Trigonal BaSrSn2Cl12 from first principles

BaSrSn2Cl12 was modelled from BaSnF6 (R-3m) by replacing 50% of the Ba by Sr in an ordered pattern, then replacing F by Cl.

Method
The geometry is from PBEsol (GPAW, 600 eV cutoff) under symmetry constraints. Single-point runs followed with the hybrid HSE06 (VASP). Values from the machine-learned potential SevenNet-0 follow a separate relaxation.

Computing times, on virtual CPUs of a shared Intel Xeon server
Method | k-points | One run
PBEsol (GPAW) | 4×4×4 | 4.8 min on 4 CPUs
r2SCAN (VASP) | 4×4×4 | not given
PBEsol0 (VASP) | 2×2×2 | not given
HSE06 (VASP) | 2×2×2 | not given
SevenNet-0 | n/a | under 1 s on 1 CPU
One run is the wall time to compute the 16-atom cell from scratch, at fixed geometry with those k-points, plus any analysis of its bands, orbitals and charges, which differs between methods.

The cell's proportions changed by 42% as it relaxed. A machine-learned potential finds that this structure, once disturbed, distorts and gains at least 48 meV per atom.

Properties
Property | PBEsol | HSE06 | SevenNet-0
Band gap (eV) | 2.29 | 3.75 | n/a
Formation energy (eV/atom) | −1.565 | n/a | −1.595
Volume per atom (Å³) | 32.48 | n/a | 36.74
Harmonic-mean electron mass (m_e) | 0.405 | n/a | n/a

In PBEsol the gap is direct; the valence edge is mainly Cl p; the conduction edge is mainly Sn s and Cl p.

Stability
At 0 K, SevenNet-0 finds it unstable, with imaginary vibration at the zone centre (down to 27i cm⁻¹).

Structure
The crystal is trigonal (R-3m). Its primitive cell in fractional coordinates:
a, b, c = 8.068, 8.068, 8.068 Å; α, β, γ = 94.97°, 94.97°, 85.03°
Cl 0.5475 0.2346 0.7654
Cl 0.0617 0.7509 0.2491
Cl 0.9383 0.2491 0.7509
Cl 0.4525 0.7654 0.2346
Cl 0.2346 0.2346 0.4525
Cl 0.7509 0.7509 0.9383
Cl 0.2491 0.2491 0.0617
Cl 0.7654 0.7654 0.5475
Cl 0.2346 0.5475 0.7654
Cl 0.7509 0.0617 0.2491
Cl 0.2491 0.9383 0.7509
Cl 0.7654 0.4525 0.2346
Sn 0.2438 0.2438 0.7562
Sn 0.7562 0.7562 0.2438
Sr 0 0 0
Ba 0.5 0.5 0.5